Computed properties of AuNaS (Cmcm)

AuNaS was derived from AgCuS (Cmc21) by replacing Ag by Au, then replacing Cu by Na.

VASP relaxed the cell in PBEsol, with PBE PAW potentials (Na_pv, S, Au), a 520 eV cutoff, Gaussian smearing of 0.1 eV. That geometry also served for the hybrid HSE06 (VASP). A copy was also relaxed with the machine-learned potential PET-OMAD-S.

Computing times, on virtual CPUs of a shared Intel Xeon server
Method | k-points | One run
PBEsol (VASP) | 11×11×5 | 2.7 min on 1 CPU
r2SCAN (VASP) | 11×11×5 | 3.3 min on 6 CPUs
HSE06 (VASP) | 6×6×3 | 5.5 min on 16 CPUs
PBE0 (VASP) | 4×4×2 | 2 min on 12 CPUs
PET-OMAD-S | n/a | under 1 s on 1 CPU
One run is the wall time to compute the 6-atom cell from scratch, at fixed geometry with those k-points, plus any analysis of its bands, orbitals and charges, which differs between methods. Semilocal runs correct the energies, forces and stresses of PBE0 (VASP) for a coarse k-mesh, and a single run's time leaves them out.

An atom moved by 0.8 Å as the cell relaxed, so its bonds may not be those that it was built with. The cell's proportions changed by 60% as it relaxed. The formation energy's elemental references include the S8 molecule.

Property | PBEsol | HSE06 | PET-OMAD-S
Band gap (eV) | 1.95 | 2.99 | n/a
Formation energy (eV/atom) | −0.623 | n/a | −0.619
Volume per atom (Å³) | 22.70 | n/a | 22.75
Bulk modulus (GPa) | 22 | n/a | 22
Shear modulus (GPa) | 8 | n/a | 8
Debye temperature from elasticity (K) | 135 | n/a | 133

In PBEsol the gap is indirect; the valence edge is mainly S p and Au d; the conduction edge is mainly Au p and Na s. PBE0 typically makes a semiconductor's gap 0.5 eV too wide. The hybrid PBE0 in the program VASP disagrees on the band gap, giving 3.76 eV.

At 0 K, PET-OMAD-S finds no imaginary vibration in a supercell of 24 atoms.

The crystal is orthorhombic (Cmcm). Its primitive cell in extended XYZ format, in Å:
6
Lattice="2.7541 -3.5051 0 2.7541 3.5051 0 0 0 7.0536" pbc="T T T"
S 2.754 -2.033 1.756
S 2.754 2.033 5.283
Na 2.754 -0.865 5.283
Na 2.754 0.865 1.756
Au 0 0 3.52
Au 0 0 7.047